GdOs2B2 (Fddd)

The starting structure is Materials Project mp-1079837.

Method
VASP relaxed the atoms and the lattice in PBE+U, with PBE PAW potentials (B, Gd, Os), a 520 eV cutoff, Gaussian smearing of 0.1 eV, U = 6 eV on Gd f and 6×6×6 k-points along the computed cell's own vectors. The spins are collinear and spin–orbit coupling is left out, so no moment has an orbital part. An atom's moment is the part within a sphere round it, so the atoms' moments needn't add up to the cell's. In a test, a search of spin orders like the one below ended with antiparallel spins for three in four known antiferromagnets, and with parallel ones for seven in eight ferromagnets.

Computing times, on virtual CPUs of a shared Intel Xeon server
Method | k-points | Work | Runs | Total CPU time
PBE+U (VASP) | 6×6×6 | 1 cell of 10 atoms, relaxed | 6 | 11 h
A total includes any relaxation, mostly from another method's geometry, and further runs for band edges, spin states, other properties or references, whose cells and meshes can differ.

The PBE+U formation energy is against the pure elements, each relaxed by the same method, and has no fitted corrections. In a test on known compounds, such values lay typically 0.05 eV per atom from measured enthalpies, and over 0.18 in one case of ten. It doesn't show whether the crystal is stable against other compounds.

Structure
The crystal is orthorhombic (Fddd). Its 10-atom cell in JSON:
{"lattice_angstrom": [[0.0, 4.506, 4.9447], [3.3518, 0.0, 4.9447], [3.3518, 4.506, 0.0]], "species": ["B", "B", "B", "B", "Gd", "Gd", "Os", "Os", "Os", "Os"], "fractional": [[0.3105, 0.6895, 0.3105], [0.6895, 0.3105, 0.6895], [0.5605, 0.9395, 0.5605], [0.9395, 0.5605, 0.9395], [0.0, 0.0, 0.0], [0.25, 0.25, 0.25], [0.638, 0.638, 0.362], [0.362, 0.362, 0.638], [0.612, 0.612, 0.888], [0.888, 0.888, 0.612]]}

Spin moments in μB, in the same order of atoms:
PBE+U: −0.01 −0.01 −0.01 −0.01 6.89 6.89 −0.06 −0.06 −0.06 −0.06

Results
Property | Method and value
Net spin moment of the 10-atom cell | PBE+U gives 14.03 μB
Formation energy | PBE+U gives −0.434 eV/atom
Volume | PBE+U gives 14.94 Å³ per atom

In PBE+U the state given has parallel spins, and no gap or one of under 0.1 eV. Its spins started with sizes of 7 μB on Gd. The crystal was first relaxed from a start with parallel spins, and two other patterns of signs were then tried at that geometry. The first state is the one given. The nearest other had antiparallel spins that cancel, and lay within 1 meV per atom of Gd of it, above or below. So small a difference leaves the true order open. The relaxation kept the symmetry of the atoms and their starting spins. Any distortions of under 0.02 Å were then averaged out.